ScPdAuAg (I-4m2)

This crystal was modelled from ScPdAuCu (I-4m2) by replacing Cu by Ag.

Our DFT code relaxed the cell in r2SCAN, with our DFT code's soft PAW datasets, plane waves to 500 eV, Gaussian smearing of 0.1 eV. A copy was also relaxed with the hybrid HSE06 (our DFT code).

Computing times, on virtual CPUs of a shared AMD EPYC server
Method | k-points | One run
r2SCAN (our DFT code) | 13×13×13 | 1.7 min on 1 CPU
MS-B86bl (VASP) | 13×13×13 | not given
r2SCAN+rVV10 (our DFT code) | 13×13×13 | 54 s on 1 CPU
HSE06 (our DFT code) | 11×11×11 | 61 s on 8 CPUs
HISS+SOC (our DFT code) | 11×11×11 | 3.5 min on 16 CPUs
One run is the wall time to compute the 4-atom cell from scratch, at fixed geometry with those k-points, plus any analysis of its bands, orbitals and charges, which differs between methods.

The plasma energy is the unscreened one, from the bands' slopes on the Fermi surface, which was sampled on a fine grid of its own, and not on the k-mesh. It is not the plasmon's energy, which is shifted by transitions between bands. Among metals that have been measured, Drude fits to optical data mostly come within 10% of such values for simple and noble metals. They are up to about 40% lower for transition metals and their compounds, and lower still for strongly correlated ones. The mean over directions is a root mean square. Spin-orbit coupling can matter with Au: in tests on metals with 5d elements, it lowered the plasma energy by 5% typically and 17% at most. The resistivity is only the part that phonons cause in a perfect, ordered crystal, by the Boltzmann equation with harmonic phonons and no thermal expansion. In tests, half of 74 compounds measured 1.1 to 2 times r2SCAN's value, or 1.2 to 2.1 times PBEsol's, in part from their defects. A quarter measured more, carbides often several times as much, and a few about a third less than was computed. Spin-orbit coupling is left out, and can matter with Au: in tests with Ta, W, Re, Ir and Pt, leaving it out put the resistivity 4 to 36% low. The mean over directions is the inverse of the mean conductivity, and is near a polycrystal's value. HSE06 tends to make a metal's bands too wide and its moments too large, so a GGA is often nearer to measurement.

data_ScPdAuAg
_symmetry_space_group_name_H-M 'I-4m2'
_symmetry_Int_Tables_number 119
_cell_length_a 4.07
_cell_length_b 4.07
_cell_length_c 8.206
_cell_angle_alpha 90
_cell_angle_beta 90
_cell_angle_gamma 90
loop_
_atom_site_label
_atom_site_fract_x
_atom_site_fract_y
_atom_site_fract_z
Sc1 0 0 0
Ag1 0 0 0.5
Pd1 0.5 0 0.25
Au1 0 0.5 0.25

At 0 K, r2SCAN finds no imaginary vibration in a supercell of 500 atoms.

Property | r2SCAN | HSE06
Formation energy (eV/atom) | −0.634 | −0.675
Volume per atom (Å³) | 16.99 | 17.10
Resistivity from phonons at 300 K (mean over directions), in μΩ cm | 9.52 | n/a
Drude plasma energy (mean over directions), in eV | 4.50 | n/a

It has no band gap in r2SCAN. It has none in HSE06 or HISS+SOC either.